RbNaZn2Bi2 (P-3m1)

RbNaZn2Bi2 was derived from RbNaZn2As2 (P-3m1) by replacing As by Bi.

Method
The geometry is from r2SCAN (VASP, 450 eV cutoff) under symmetry constraints. Values from PBEsol (VASP) and the machine-learned potential PET-OMat-S follow a separate relaxation.

Computing times, on virtual CPUs of a shared Intel Xeon server
Method | k-points | One run
r2SCAN (VASP) | 7×7×3 | not given
PBEsol (VASP) | 7×7×3 | not given
r2SCAN+D4 (VASP) | 7×7×3 | not given
TASK (GPAW) | 7×7×3 | 2.8 min on 2 CPUs
HSE06 (VASP) | 4×4×2 | not given
PET-OMat-S | n/a | under 1 s on 1 CPU
One run is the wall time to compute the 6-atom cell from scratch, at fixed geometry with those k-points, plus any analysis of its bands, orbitals and charges, which differs between methods.

Structure
data_RbNaZn2Bi2
_symmetry_space_group_name_H-M 'P-3m1'
_symmetry_Int_Tables_number 164
_cell_length_a 4.659
_cell_length_b 4.659
_cell_length_c 9.883
_cell_angle_alpha 90
_cell_angle_beta 90
_cell_angle_gamma 120
loop_
_atom_site_label
_atom_site_fract_x
_atom_site_fract_y
_atom_site_fract_z
Na1 0 0 0.5
Zn1 0.3333 0.6667 0.3207
Bi1 0.6667 0.3333 0.2778
Rb1 0 0 0

Properties
Property | r2SCAN | PBEsol | PET-OMat-S
Formation energy (eV/atom) | −0.326 | −0.212 | −0.211
Volume per atom (Å³) | 30.96 | 29.38 | 32.72
Bulk modulus (GPa) | n/a | 24 | 21
Shear modulus (GPa) | n/a | 16 | 14
Debye temperature from elasticity (K) | n/a | 170 | 165
Highest TO phonon at Γ (cm⁻¹) | n/a | 182 | 158

It has no band gap in r2SCAN. The hybrid PBE0 in the program VASP has no result, as it ends with partly filled bands, in which exact exchange at long range can trap a run.

Stability
At 0 K, PBEsol finds no imaginary vibration at the zone centre.